Relaxed structures: SnGe2Si2

One point defect at a time was put into SnGe2Si2: Sn vacancy (site 2 of 2); Ge-on-Sn antisite (site 2 of 2). The perfect cell has 30 atoms. Its lattice was held, and the atoms relaxed.

A neutral Sn vacancy (site 2 of 2) in SnGe2Si2 (Imm2), 30-atom cell, relaxed in r2SCAN:
29
Lattice="4.0635 4.0669 0 8.127 -4.0669 0 -2.0317 -2.0335 -14.4498" pbc="T T T"
Si 6.095 -4.067 -13.207
Si 2.415 -0.026 -13.231
Si 5.712 0.026 -13.231
Sn 3.882 -3.888 -11.689
Sn 0.181 -0.179 -11.689
Ge 4.032 -1.585 -10.151
Ge 4.095 1.585 -10.151
Ge 8.127 -2.033 -10.115
Ge 2.032 -2.033 -8.711
Ge 6.068 -2.007 -8.734
Ge 2.059 2.007 -8.734
Ge 6.095 -4.067 -7.335
Ge 1.981 -0.002 -7.293
Ge 6.146 0.002 -7.293
Sn 8.105 -4.061 -5.658
Sn 4.063 0 -5.694
Sn 8.149 -0.006 -5.658
Si 4.068 -2.032 -4.096
Si 8.127 -2.033 -4.091
Si 4.059 2.032 -4.096
Ge 6.101 -2.05 -2.745
Ge 10.153 -2.017 -2.745
Ge 6.095 2.033 -2.726
Si 2.032 0.042 -1.387
Si 6.095 -0.042 -1.387
Si 10.159 0 -1.345
Si 4.063 0 -0.082
Si 0.028 -0.011 -0.047
Si 8.099 0.011 -0.047

A neutral Sn vacancy (site 2 of 2) in SnGe2Si2 (Imm2), 30-atom cell, relaxed in PBEsol:
29
Lattice="4.0593 4.0604 0 8.1187 -4.0604 0 -2.0297 -2.0302 -14.3977" pbc="T T T"
Si 6.089 -4.06 -13.147
Si 2.525 -0.026 -13.118
Si 5.593 0.026 -13.118
Sn 3.85 -3.885 -11.665
Sn 0.21 -0.176 -11.665
Ge 4.025 -1.519 -10.215
Ge 4.093 1.519 -10.215
Ge 8.119 -2.03 -10.091
Ge 2.03 -2.03 -8.749
Ge 6.036 -2.001 -8.741
Ge 2.083 2.001 -8.741
Ge 6.089 -4.06 -7.333
Ge 1.978 -0.011 -7.299
Ge 6.141 0.011 -7.299
Sn 4.059 0 -5.68
Sn 8.097 -4.052 -5.642
Sn 8.14 -0.009 -5.642
Si 4.063 -2.03 -4.069
Si 8.119 -2.03 -4.065
Si 4.056 2.03 -4.069
Ge 6.096 -2.053 -2.713
Ge 10.141 -2.007 -2.713
Ge 6.089 2.03 -2.686
Si 2.039 0.049 -1.347
Si 6.08 -0.049 -1.347
Si 10.148 0 -1.299
Si 4.059 0 -0.022
Si 8.081 0.025 -0.01
Si 4.097 4.036 -0.01

A neutral Ge-on-Sn antisite (site 2 of 2) in SnGe2Si2 (Imm2), 30-atom cell, relaxed in r2SCAN:
30
Lattice="4.0635 4.0669 0 8.127 -4.0669 0 -2.0317 -2.0335 -14.4498" pbc="T T T"
Si 6.095 -4.067 -13.258
Si 2.127 0.003 -13.172
Si 6 -0.003 -13.172
Sn 4.048 -4.057 -11.691
Sn 0.016 -0.01 -11.691
Ge 4.063 0 -11.704
Ge -0.003 -2.129 -10.174
Ge 4.067 -1.938 -10.174
Ge 8.127 -2.033 -10.073
Ge 2.032 -2.033 -8.748
Ge 6.076 -2.008 -8.712
Ge 2.051 2.008 -8.712
Ge 6.095 -4.067 -7.326
Ge 2.022 -0.018 -7.305
Ge 6.105 0.018 -7.305
Sn 8.118 -4.061 -5.679
Sn 4.063 0 -5.677
Sn 8.136 -0.006 -5.679
Si 4.071 -2.04 -4.103
Si 8.127 -2.033 -4.101
Si 4.056 2.04 -4.103
Ge 6.1 -2.04 -2.74
Ge 10.154 -2.027 -2.74
Ge 6.095 2.033 -2.743
Si 2.043 0.01 -1.376
Si 6.084 -0.01 -1.376
Si 10.159 0 -1.361
Si 0.021 -0.013 -0.068
Si 8.106 0.013 -0.068
Si 4.063 0 -0.04

A neutral Ge-on-Sn antisite (site 2 of 2) in SnGe2Si2 (Imm2), 30-atom cell, relaxed in PBEsol:
30
Lattice="4.0593 4.0604 0 8.1187 -4.0604 0 -2.0297 -2.0302 -14.3977" pbc="T T T"
Si 6.089 -4.06 -13.22
Si 2.125 0.003 -13.132
Si 5.993 -0.003 -13.132
Sn 4.044 -4.052 -11.659
Sn 0.015 -0.009 -11.659
Ge 4.059 0 -11.67
Ge -0.003 -2.126 -10.143
Ge 4.062 -1.935 -10.143
Ge 8.119 -2.03 -10.039
Ge 2.03 -2.03 -8.72
Ge 6.067 -2.005 -8.681
Ge 2.051 2.005 -8.681
Ge 6.089 -4.06 -7.299
Ge 2.02 -0.019 -7.275
Ge 6.099 0.019 -7.275
Sn 8.109 -4.054 -5.653
Sn 8.128 -0.007 -5.653
Sn 4.059 0 -5.649
Si 4.067 -2.038 -4.081
Si 8.119 -2.03 -4.079
Si 4.051 2.038 -4.081
Ge 6.094 -2.037 -2.724
Ge 10.143 -2.023 -2.724
Ge 6.089 2.03 -2.728
Si 2.042 0.01 -1.368
Si 6.077 -0.01 -1.368
Si 10.148 0 -1.351
Si 0.021 -0.015 -0.071
Si 8.097 0.015 -0.071
Si 4.059 0 -0.041
